Crystal record: La2Cu2Cd (Cmmm)

The starting structure is that of Nd2Cu2Cd (Cmmm), with Nd replaced by La.

How was it computed?
The geometry is from PBE (VASP, 500 eV cutoff) under symmetry constraints. Values from the machine-learned potential SevenNet-l3i5 follow a separate relaxation.

Computing times, on virtual CPUs of a shared server
Method | k-points | One run
PBE (VASP) | 9×9×10 | 6.1 min on 4 CPUs
SevenNet-l3i5 | n/a | under 1 s on 1 CPU
One run is the wall time to compute the 5-atom cell from scratch, at fixed geometry with those k-points, plus any analysis of its bands, orbitals and charges, which differs between methods.

The density of states is a broadened average over interpolated bands, and can be 20% or more from the value at the Fermi level itself.

Where are the atoms?
Orthorhombic, Cmmm (No. 65), with a = 4.330 Å, b = 14.817 Å, c = 3.853 Å
Cu 4j (0, 0.2034, 1/2)
Cd 2d (0, 0, 1/2)
La 4i (0, 0.3673, 0)

What does the calculation predict?
Property | PBE | SevenNet-l3i5
Formation energy (eV/atom) | −0.275 | −0.285
Volume per atom (Å³) | 24.72 | 24.49
Bulk modulus (GPa) | n/a | 52
Density of states at E_F (states/eV per atom) | 0.93 | n/a

It has no band gap in PBE.

What is known of its stability?
At 0 K, SevenNet-l3i5 finds a vibration that is very soft or unstable.